Relaxed structures: BaCaAsF

In BaCaAsF, every As atom was replaced by P, Sb or Bi. Each began in the structure of BaCaAsF, and the atoms and the lattice relaxed within its symmetry.

BaCaAsF (P4/nmm), relaxed in PBEsol (our DFT code):
{"group": "P4/nmm", "origin": 2, "cell": {"a": 4.705, "c": 9.334}, "sites": [["As", "2c", 0.25, 0.25, 0.1814], ["Ba", "2c", 0.25, 0.25, 0.6305], ["Ca", "2a", 0.25, 0.75, 0], ["F", "2b", 0.25, 0.75, 0.5]]}

BaCaAsF (P4/nmm), relaxed in r2SCAN (our DFT code):
{"group": "P4/nmm", "origin": 2, "cell": {"a": 4.754, "c": 9.479}, "sites": [["As", "2c", 0.25, 0.25, 0.1784], ["Ba", "2c", 0.25, 0.25, 0.6304], ["Ca", "2a", 0.25, 0.75, 0], ["F", "2b", 0.25, 0.75, 0.5]]}

BaCaAsF (P4/nmm), relaxed in LDA (GPAW):
{"group": "P4/nmm", "origin": 2, "cell": {"a": 4.668, "c": 9.149}, "sites": [["As", "2c", 0.25, 0.25, 0.183], ["Ba", "2c", 0.25, 0.25, 0.63], ["Ca", "2a", 0.25, 0.75, 0], ["F", "2b", 0.25, 0.75, 0.5]]}

BaCaAsF (P4/nmm), relaxed in BEEF-vdW (VASP):
{"group": "P4/nmm", "origin": 2, "cell": {"a": 4.78, "c": 9.767}, "sites": [["As", "2c", 0.25, 0.25, 0.1759], ["Ba", "2c", 0.25, 0.25, 0.6352], ["Ca", "2a", 0.25, 0.75, 0], ["F", "2b", 0.25, 0.75, 0.5]]}

BaCaAsF (P4/nmm), relaxed in r2SCAN+SOC (our DFT code):
{"group": "P4/nmm", "origin": 2, "cell": {"a": 4.754, "c": 9.477}, "sites": [["As", "2c", 0.25, 0.25, 0.1784], ["Ba", "2c", 0.25, 0.25, 0.6305], ["Ca", "2a", 0.25, 0.75, 0], ["F", "2b", 0.25, 0.75, 0.5]]}

BaCaPF (P4/nmm), relaxed in PBEsol (our DFT code):
{"group": "P4/nmm", "origin": 2, "cell": {"a": 4.62, "c": 9.323}, "sites": [["Ba", "2c", 0.25, 0.25, 0.6378], ["Ca", "2a", 0.25, 0.75, 0], ["F", "2b", 0.25, 0.75, 0.5], ["P", "2c", 0.25, 0.25, 0.1734]]}

BaCaPF (P4/nmm), relaxed in r2SCAN (our DFT code):
{"group": "P4/nmm", "origin": 2, "cell": {"a": 4.671, "c": 9.459}, "sites": [["Ba", "2c", 0.25, 0.25, 0.6373], ["Ca", "2a", 0.25, 0.75, 0], ["F", "2b", 0.25, 0.75, 0.5], ["P", "2c", 0.25, 0.25, 0.1709]]}

BaCaPF (P4/nmm), relaxed in BEEF-vdW (VASP):
{"group": "P4/nmm", "origin": 2, "cell": {"a": 4.688, "c": 9.693}, "sites": [["Ba", "2c", 0.25, 0.25, 0.642], ["Ca", "2a", 0.25, 0.75, 0], ["F", "2b", 0.25, 0.75, 0.5], ["P", "2c", 0.25, 0.25, 0.1676]]}

BaCaPF (P4/nmm), relaxed in r2SCAN+SOC (our DFT code):
{"group": "P4/nmm", "origin": 2, "cell": {"a": 4.671, "c": 9.459}, "sites": [["Ba", "2c", 0.25, 0.25, 0.6373], ["Ca", "2a", 0.25, 0.75, 0], ["F", "2b", 0.25, 0.75, 0.5], ["P", "2c", 0.25, 0.25, 0.171]]}

BaCaSbF (P4/nmm), relaxed in PBEsol (our DFT code):
{"group": "P4/nmm", "origin": 2, "cell": {"a": 4.887, "c": 9.556}, "sites": [["Ba", "2c", 0.25, 0.25, 0.6146], ["Ca", "2a", 0.25, 0.75, 0], ["F", "2b", 0.25, 0.75, 0.5], ["Sb", "2c", 0.25, 0.25, 0.1983]]}

BaCaSbF (P4/nmm), relaxed in r2SCAN (our DFT code):
{"group": "P4/nmm", "origin": 2, "cell": {"a": 4.952, "c": 9.699}, "sites": [["Ba", "2c", 0.25, 0.25, 0.6137], ["Ca", "2a", 0.25, 0.75, 0], ["F", "2b", 0.25, 0.75, 0.5], ["Sb", "2c", 0.25, 0.25, 0.195]]}

BaCaSbF (P4/nmm), relaxed in BEEF-vdW (VASP):
{"group": "P4/nmm", "origin": 2, "cell": {"a": 4.971, "c": 10.01}, "sites": [["Ba", "2c", 0.25, 0.25, 0.6201], ["Ca", "2a", 0.25, 0.75, 0], ["F", "2b", 0.25, 0.75, 0.5], ["Sb", "2c", 0.25, 0.25, 0.1923]]}

BaCaSbF (P4/nmm), relaxed in r2SCAN+SOC (our DFT code):
{"group": "P4/nmm", "origin": 2, "cell": {"a": 4.95, "c": 9.7}, "sites": [["Ba", "2c", 0.25, 0.25, 0.6138], ["Ca", "2a", 0.25, 0.75, 0], ["F", "2b", 0.25, 0.75, 0.5], ["Sb", "2c", 0.25, 0.25, 0.195]]}

BaCaBiF (P4/nmm), relaxed in PBEsol (our DFT code):
{"group": "P4/nmm", "origin": 2, "cell": {"a": 4.931, "c": 9.691}, "sites": [["Ba", "2c", 0.25, 0.25, 0.6114], ["Bi", "2c", 0.25, 0.25, 0.2032], ["Ca", "2a", 0.25, 0.75, 0], ["F", "2b", 0.25, 0.75, 0.5]]}

BaCaBiF (P4/nmm), relaxed in LDA (GPAW):
{"group": "P4/nmm", "origin": 2, "cell": {"a": 4.879, "c": 9.522}, "sites": [["Ba", "2c", 0.25, 0.25, 0.6114], ["Bi", "2c", 0.25, 0.25, 0.204], ["Ca", "2a", 0.25, 0.75, 0], ["F", "2b", 0.25, 0.75, 0.5]]}

BaCaBiF (P4/nmm), relaxed in BEEF-vdW (VASP):
{"group": "P4/nmm", "origin": 2, "cell": {"a": 5.029, "c": 10.137}, "sites": [["Ba", "2c", 0.25, 0.25, 0.616], ["Bi", "2c", 0.25, 0.25, 0.1982], ["Ca", "2a", 0.25, 0.75, 0], ["F", "2b", 0.25, 0.75, 0.5]]}

BaCaBiF (P4/nmm), relaxed in r2SCAN+SOC (our DFT code):
{"group": "P4/nmm", "origin": 2, "cell": {"a": 4.989, "c": 9.815}, "sites": [["Ba", "2c", 0.25, 0.25, 0.6112], ["Bi", "2c", 0.25, 0.25, 0.2], ["Ca", "2a", 0.25, 0.75, 0], ["F", "2b", 0.25, 0.75, 0.5]]}

BaCaSbF (P4/nmm), held on the lattice of BaCaAsF, relaxed in HSE06 (our DFT code):
{"group": "P4/nmm", "origin": 2, "cell": {"a": 4.748, "c": 9.589}, "sites": [["Ba", "2c", 0.25, 0.25, 0.6221], ["Ca", "2a", 0.25, 0.75, 0], ["F", "2b", 0.25, 0.75, 0.5], ["Sb", "2c", 0.25, 0.25, 0.2003]]}

BaCaSbF (P4/nmm), held on the lattice of BaCaAsF, relaxed in PBEsol (our DFT code):
{"group": "P4/nmm", "origin": 2, "cell": {"a": 4.705, "c": 9.335}, "sites": [["Ba", "2c", 0.25, 0.25, 0.6215], ["Ca", "2a", 0.25, 0.75, 0], ["F", "2b", 0.25, 0.75, 0.5], ["Sb", "2c", 0.25, 0.25, 0.2043]]}

BaCaSbF (P4/nmm), held on the lattice of BaCaAsF, relaxed in r2SCAN (our DFT code):
{"group": "P4/nmm", "origin": 2, "cell": {"a": 4.755, "c": 9.477}, "sites": [["Ba", "2c", 0.25, 0.25, 0.621], ["Ca", "2a", 0.25, 0.75, 0], ["F", "2b", 0.25, 0.75, 0.5], ["Sb", "2c", 0.25, 0.25, 0.2011]]}

BaCaSbF (P4/nmm), held on the lattice of BaCaAsF, relaxed in BEEF-vdW (VASP):
{"group": "P4/nmm", "origin": 2, "cell": {"a": 4.78, "c": 9.766}, "sites": [["Ba", "2c", 0.25, 0.25, 0.6257], ["Ca", "2a", 0.25, 0.75, 0], ["F", "2b", 0.25, 0.75, 0.5], ["Sb", "2c", 0.25, 0.25, 0.1987]]}

BaCaSbF (P4/nmm), held on the lattice of BaCaAsF, relaxed in r2SCAN+SOC (our DFT code):
{"group": "P4/nmm", "origin": 2, "cell": {"a": 4.754, "c": 9.477}, "sites": [["Ba", "2c", 0.25, 0.25, 0.6211], ["Ca", "2a", 0.25, 0.75, 0], ["F", "2b", 0.25, 0.75, 0.5], ["Sb", "2c", 0.25, 0.25, 0.2011]]}
